Relaxed structures: Ba6STeSe4

In Ba6STeSe4, every Ba atom was replaced by Ca or Sr. Each began in the structure of Ba6STeSe4, and the atoms and the lattice relaxed within its symmetry.

Ba6STeSe4 (C2/m), relaxed in r2SCAN:
{"group": "C2/m", "cell": {"a": 8.184, "b": 14.177, "c": 8.174, "beta": 109.35}, "sites": [["Ba", "4i", 0.2381, 0.5, 0.2595], ["Ba", "8j", 0.2402, 0.3309, 0.7437], ["S", "2d", 0, 0.5, 0.5], ["Se", "4g", 0, 0.3325, 0], ["Se", "4h", 0, 0.1648, 0.5], ["Te", "2a", 0, 0, 0]]}

Ba6STeSe4 (C2/m), relaxed in PBEsol:
{"group": "C2/m", "cell": {"a": 8.06, "b": 13.958, "c": 8.05, "beta": 109.35}, "sites": [["Ba", "4i", 0.2378, 0.5, 0.2593], ["Ba", "8j", 0.24, 0.3309, 0.7433], ["S", "2d", 0, 0.5, 0.5], ["Se", "4g", 0, 0.3321, 0], ["Se", "4h", 0, 0.1643, 0.5], ["Te", "2a", 0, 0, 0]]}

Sr6STeSe4 (C2/m), relaxed in PBEsol:
{"group": "C2/m", "cell": {"a": 7.633, "b": 13.214, "c": 7.621, "beta": 109.34}, "sites": [["S", "2d", 0, 0.5, 0.5], ["Se", "4g", 0, 0.3324, 0], ["Se", "4h", 0, 0.1646, 0.5], ["Sr", "4i", 0.2369, 0.5, 0.2589], ["Sr", "8j", 0.2395, 0.3308, 0.7428], ["Te", "2a", 0, 0, 0]]}

Sr6STeSe4 (C2/m), held on the lattice of Ba6STeSe4, relaxed in r2SCAN:
{"group": "C2/m", "cell": {"a": 8.184, "b": 14.177, "c": 8.174, "beta": 109.35}, "sites": [["S", "2d", 0, 0.5, 0.5], ["Se", "4g", 0, 0.3341, 0], ["Se", "4h", 0, 0.1676, 0.5], ["Sr", "4i", 0.2366, 0.5, 0.2604], ["Sr", "8j", 0.24, 0.3306, 0.7451], ["Te", "2a", 0, 0, 0]]}

Sr6STeSe4 (C2/m), held on the lattice of Ba6STeSe4, relaxed in PBEsol:
{"group": "C2/m", "cell": {"a": 8.06, "b": 13.958, "c": 8.05, "beta": 109.35}, "sites": [["S", "2d", 0, 0.5, 0.5], ["Se", "4g", 0, 0.3339, 0], ["Se", "4h", 0, 0.1671, 0.5], ["Sr", "4i", 0.2366, 0.5, 0.2605], ["Sr", "8j", 0.2398, 0.3307, 0.7448], ["Te", "2a", 0, 0, 0]]}
